Computed properties of W2Ti2Se3O5 (Cm)

This crystal was built from WTiO4 (I41md; itself made from TiO2 by substitution) by replacing 37.5% of the O by Se in an ordered pattern.

How was it computed?
r2SCAN: meta-GGA DFT (VASP), gave the structure
HSE06: hybrid DFT (VASP), at the r2SCAN geometry
PET-MAD-S 1.6: machine-learned potential, relaxed for itself

Computing times, on virtual CPUs of a shared Intel Xeon server
Method | k-points | One run
r2SCAN (VASP) | 7×7×7 | not given
r2SCAN (GPAW) | 7×7×7 | 15 min on 8 CPUs
OFR2 (VASP) | 7×7×7 | not given
HSE06 (VASP) | 6×6×6 | not given
PET-MAD-S 1.6 | n/a | under 1 s on 1 CPU
One run is the wall time to compute the 12-atom cell from scratch, at fixed geometry with those k-points, plus any analysis of its bands, orbitals and charges, which differs between methods. HSE06 (VASP) takes its exact exchange from every second k-point along each axis.

The cell's proportions changed by 36% as it relaxed. A machine-learned potential finds that this structure, once disturbed, distorts and gains at least 14 meV per atom. HSE06 tends to make a metal's bands too wide and its moments too large, so a GGA is often nearer to measurement. The density of states is a broadened average over interpolated bands, and can be 20% or more from the value at the Fermi level itself.

Where are the atoms?
The crystal is monoclinic, Cm (No. 8), with a = 10.597 Å, b = 6.291 Å, c = 6.437 Å, β = 127.0°. Its sites are Se 2a (0.7757, 0, 0.030), 2a (0.8014, 0, 0.554), 2a (0.2220, 0, 0.971); O 4b (0.0001, 0.309, 0.509), 2a (0.2120, 0, 0.452), 4b (0.0003, 0.310, 0.995); Ti 2a (0.0207, 0, 0.470), 2a (0.4379, 0, 0.679); W 2a (0.0163, 0, 0.066), 2a (0.5132, 0, 0.270).

What does the calculation predict?
Property | Method and value
Formation energy (eV/atom) | r2SCAN gives −1.738
Volume per atom (Å³) | r2SCAN gives 14.28, PET-MAD-S 1.6 gives 14.30
Density of states within 0.4 eV of E_F (states/eV per atom) | r2SCAN gives 0.47, HSE06 gives 0.25

It has no band gap in r2SCAN, and the states at the Fermi level are mainly W d and Ti d. It has none in HSE06 either.

What is known of its stability?
At 0 K, PET-MAD-S 1.6 finds it unstable, with imaginary vibration at the zone centre (down to 188i cm⁻¹).